Relaxed structures: CdHg2Zn3O6

Biaxial strain was applied to CdHg2Zn3O6 in the (100) plane. Positive strain is tensile. Indices refer to the conventional cell of the ordered crystal (Cm). The atoms and the rest of the lattice relaxed, so that the only stress is the imposed one.

CdHg2Zn3O6 (Cm), relaxed in TPSS (VASP):
{"group": "Cm", "cell": {"a": 18.952, "b": 3.39, "c": 5.428, "beta": 90.33}, "sites": [["Cd", "2a", 0.2088, 0, 0.0085], ["Hg", "2a", 0.2849, 0.5, 0.5322], ["Hg", "2a", 0.3906, 0.5, 0.0239], ["O", "2a", 0.0559, 0.5, 0.6294], ["O", "2a", 0.0993, 0, 0.1309], ["O", "2a", 0.2041, 0, 0.5944], ["O", "2a", 0.277, 0.5, 0.0949], ["O", "2a", 0.4031, 0.5, 0.5845], ["O", "2a", 0.4621, 0, 0.143], ["Zn", "2a", 0.0562, 0.5, 0.9997], ["Zn", "2a", 0.1027, 0, 0.5011], ["Zn", "2a", 0.4555, 0, 0.5076]]}

CdHg2Zn3O6 (Cm), relaxed in LDA (CP2K):
{"group": "Cm", "cell": {"a": 18.54, "b": 3.295, "c": 5.375, "beta": 90.94}, "sites": [["Cd", "2a", 0.2081, 0, 0.0092], ["Hg", "2a", 0.2858, 0.5, 0.5334], ["Hg", "2a", 0.3889, 0.5, 0.0141], ["O", "2a", 0.0563, 0.5, 0.6302], ["O", "2a", 0.0987, 0, 0.134], ["O", "2a", 0.2047, 0, 0.5997], ["O", "2a", 0.2771, 0.5, 0.1074], ["O", "2a", 0.404, 0.5, 0.5832], ["O", "2a", 0.4614, 0, 0.1404], ["Zn", "2a", 0.0553, 0.5, 0.9966], ["Zn", "2a", 0.1034, 0, 0.5003], ["Zn", "2a", 0.4562, 0, 0.5015]]}

CdHg2Zn3O6 (Cm), -3% biaxial strain in the (100) plane, relaxed in PBEsol (VASP):
{"group": "Cm", "cell": {"a": 19.32, "b": 3.249, "c": 5.254, "beta": 90.29}, "sites": [["Cd", "2a", 0.208, 0, 0.0159], ["Hg", "2a", 0.2859, 0.5, 0.5366], ["Hg", "2a", 0.3891, 0.5, 0.0298], ["O", "2a", 0.054, 0.5, 0.6251], ["O", "2a", 0.1014, 0, 0.1279], ["O", "2a", 0.2031, 0, 0.5901], ["O", "2a", 0.2791, 0.5, 0.0881], ["O", "2a", 0.4007, 0.5, 0.5816], ["O", "2a", 0.4634, 0, 0.1383], ["Zn", "2a", 0.0552, 0.5, 0.0009], ["Zn", "2a", 0.1041, 0, 0.5047], ["Zn", "2a", 0.456, 0, 0.5109]]}

CdHg2Zn3O6 (Cm), -3% biaxial strain in the (100) plane, relaxed in LDA (CP2K):
{"group": "Cm", "cell": {"a": 19.164, "b": 3.196, "c": 5.215, "beta": 90.66}, "sites": [["Cd", "2a", 0.2074, 0, 0.016], ["Hg", "2a", 0.2866, 0.5, 0.5378], ["Hg", "2a", 0.3881, 0.5, 0.0255], ["O", "2a", 0.0542, 0.5, 0.6248], ["O", "2a", 0.1011, 0, 0.129], ["O", "2a", 0.2035, 0, 0.5917], ["O", "2a", 0.279, 0.5, 0.0957], ["O", "2a", 0.4012, 0.5, 0.5805], ["O", "2a", 0.4631, 0, 0.137], ["Zn", "2a", 0.0544, 0.5, 0.9992], ["Zn", "2a", 0.1048, 0, 0.5043], ["Zn", "2a", 0.4566, 0, 0.5086]]}

CdHg2Zn3O6 (Cm), -1.5% biaxial strain in the (100) plane, relaxed in PBEsol (VASP):
{"group": "Cm", "cell": {"a": 19.014, "b": 3.299, "c": 5.335, "beta": 90.39}, "sites": [["Cd", "2a", 0.2083, 0, 0.0117], ["Hg", "2a", 0.2855, 0.5, 0.5339], ["Hg", "2a", 0.3897, 0.5, 0.0249], ["O", "2a", 0.055, 0.5, 0.6276], ["O", "2a", 0.1003, 0, 0.1301], ["O", "2a", 0.2037, 0, 0.594], ["O", "2a", 0.2781, 0.5, 0.0945], ["O", "2a", 0.4019, 0.5, 0.5834], ["O", "2a", 0.4627, 0, 0.1406], ["Zn", "2a", 0.0556, 0.5, 0.9991], ["Zn", "2a", 0.1035, 0, 0.5022], ["Zn", "2a", 0.4558, 0, 0.5079]]}

CdHg2Zn3O6 (Cm), -1.5% biaxial strain in the (100) plane, relaxed in LDA (CP2K):
{"group": "Cm", "cell": {"a": 18.851, "b": 3.245, "c": 5.295, "beta": 90.81}, "sites": [["Cd", "2a", 0.2924, 0.5, 0.9879], ["Hg", "2a", 0.1116, 0, 0.9798], ["Hg", "2a", 0.2137, 0, 0.4641], ["O", "2a", 0.0377, 0.5, 0.8612], ["O", "2a", 0.0974, 0, 0.4178], ["O", "2a", 0.222, 0, 0.8978], ["O", "2a", 0.2958, 0.5, 0.4046], ["O", "2a", 0.4001, 0.5, 0.8685], ["O", "2a", 0.4446, 0, 0.3727], ["Zn", "2a", 0.0436, 0.5, 0.495], ["Zn", "2a", 0.3959, 0.5, 0.4981], ["Zn", "2a", 0.4452, 0, 0.0025]]}

CdHg2Zn3O6 (Cm), +1.5% biaxial strain in the (100) plane, relaxed in PBEsol (VASP):
{"group": "Cm", "cell": {"a": 18.395, "b": 3.4, "c": 5.498, "beta": 90.43}, "sites": [["Cd", "2a", 0.2094, 0, 0.0043], ["Hg", "2a", 0.2843, 0.5, 0.5259], ["Hg", "2a", 0.3913, 0.5, 0.0137], ["O", "2a", 0.0568, 0.5, 0.6339], ["O", "2a", 0.0982, 0, 0.1356], ["O", "2a", 0.2049, 0, 0.6008], ["O", "2a", 0.2762, 0.5, 0.1021], ["O", "2a", 0.4043, 0.5, 0.5867], ["O", "2a", 0.4607, 0, 0.1458], ["Zn", "2a", 0.0564, 0.5, 0.9987], ["Zn", "2a", 0.1022, 0, 0.4996], ["Zn", "2a", 0.4552, 0, 0.503]]}

CdHg2Zn3O6 (Cm), +1.5% biaxial strain in the (100) plane, relaxed in LDA (CP2K):
{"group": "Cm", "cell": {"a": 18.225, "b": 3.344, "c": 5.457, "beta": 90.87}, "sites": [["Cd", "2a", 0.2087, 0, 0.0051], ["Hg", "2a", 0.2851, 0.5, 0.5284], ["Hg", "2a", 0.39, 0.5, 0.0088], ["O", "2a", 0.0572, 0.5, 0.6337], ["O", "2a", 0.0976, 0, 0.1369], ["O", "2a", 0.2053, 0, 0.6023], ["O", "2a", 0.2762, 0.5, 0.1095], ["O", "2a", 0.4052, 0.5, 0.5856], ["O", "2a", 0.4604, 0, 0.1438], ["Zn", "2a", 0.0558, 0.5, 0.9969], ["Zn", "2a", 0.1026, 0, 0.4991], ["Zn", "2a", 0.4559, 0, 0.4998]]}

CdHg2Zn3O6 (Cm), +3% biaxial strain in the (100) plane, relaxed in PBEsol (VASP):
{"group": "Cm", "cell": {"a": 18.082, "b": 3.45, "c": 5.579, "beta": 90.35}, "sites": [["Cd", "2a", 0.2102, 0, 0.0009], ["Hg", "2a", 0.2833, 0.5, 0.5199], ["Hg", "2a", 0.3928, 0.5, 0.007], ["O", "2a", 0.0576, 0.5, 0.6376], ["O", "2a", 0.0972, 0, 0.1386], ["O", "2a", 0.2056, 0, 0.6039], ["O", "2a", 0.2754, 0.5, 0.1039], ["O", "2a", 0.4053, 0.5, 0.5884], ["O", "2a", 0.4594, 0, 0.1493], ["Zn", "2a", 0.0567, 0.5, 0.9997], ["Zn", "2a", 0.1016, 0, 0.4992], ["Zn", "2a", 0.4549, 0, 0.5016]]}

CdHg2Zn3O6 (Cm), +3% biaxial strain in the (100) plane, relaxed in TPSS (VASP):
{"group": "Cm", "cell": {"a": 18.326, "b": 3.492, "c": 5.591, "beta": 90.34}, "sites": [["Cd", "2a", 0.21, 0, 0.002], ["Hg", "2a", 0.2834, 0.5, 0.5224], ["Hg", "2a", 0.3927, 0.5, 0.0104], ["O", "2a", 0.0576, 0.5, 0.6366], ["O", "2a", 0.0972, 0, 0.1373], ["O", "2a", 0.2055, 0, 0.6015], ["O", "2a", 0.2752, 0.5, 0.1009], ["O", "2a", 0.4055, 0.5, 0.5869], ["O", "2a", 0.4597, 0, 0.1482], ["Zn", "2a", 0.0568, 0.5, 0.0008], ["Zn", "2a", 0.1015, 0, 0.5004], ["Zn", "2a", 0.455, 0, 0.5026]]}

CdHg2Zn3O6 (Cm), +3% biaxial strain in the (100) plane, relaxed in LDA (CP2K):
{"group": "Cm", "cell": {"a": 17.909, "b": 3.394, "c": 5.537, "beta": 90.65}, "sites": [["Cd", "2a", 0.2096, 0, 0.0011], ["Hg", "2a", 0.2839, 0.5, 0.5215], ["Hg", "2a", 0.3918, 0.5, 0.0029], ["O", "2a", 0.0578, 0.5, 0.638], ["O", "2a", 0.0968, 0, 0.1399], ["O", "2a", 0.2057, 0, 0.6046], ["O", "2a", 0.2756, 0.5, 0.1093], ["O", "2a", 0.4059, 0.5, 0.588], ["O", "2a", 0.4593, 0, 0.1482], ["Zn", "2a", 0.0564, 0.5, 0.9984], ["Zn", "2a", 0.1017, 0, 0.4988], ["Zn", "2a", 0.4554, 0, 0.4993]]}

CdHg2Zn3O6 (Cm), +3% biaxial strain in the (100) plane, other dimensions held, relaxed in PBEsol (VASP):
{"group": "Cm", "cell": {"a": 18.705, "b": 3.45, "c": 5.579, "beta": 90.42}, "sites": [["Cd", "2a", 0.2102, 0, 0.004], ["Hg", "2a", 0.2834, 0.5, 0.5217], ["Hg", "2a", 0.3919, 0.5, 0.014], ["O", "2a", 0.0561, 0.5, 0.6343], ["O", "2a", 0.0991, 0, 0.1355], ["O", "2a", 0.2049, 0, 0.6029], ["O", "2a", 0.2767, 0.5, 0.0996], ["O", "2a", 0.4034, 0.5, 0.5871], ["O", "2a", 0.4606, 0, 0.1465], ["Zn", "2a", 0.0561, 0.5, 0.001], ["Zn", "2a", 0.1027, 0, 0.5005], ["Zn", "2a", 0.4549, 0, 0.5029]]}

CdHg2Zn3O6 (Cm), +3% biaxial strain in the (100) plane, other dimensions held, relaxed in LDA (CP2K):
{"group": "Cm", "cell": {"a": 18.539, "b": 3.394, "c": 5.537, "beta": 90.96}, "sites": [["Cd", "2a", 0.2096, 0, 0.0045], ["Hg", "2a", 0.2839, 0.5, 0.5231], ["Hg", "2a", 0.391, 0.5, 0.01], ["O", "2a", 0.0564, 0.5, 0.6343], ["O", "2a", 0.0988, 0, 0.1366], ["O", "2a", 0.2051, 0, 0.6037], ["O", "2a", 0.2771, 0.5, 0.1051], ["O", "2a", 0.4039, 0.5, 0.5865], ["O", "2a", 0.4607, 0, 0.1457], ["Zn", "2a", 0.0556, 0.5, 0.9997], ["Zn", "2a", 0.1028, 0, 0.5001], ["Zn", "2a", 0.4552, 0, 0.5008]]}
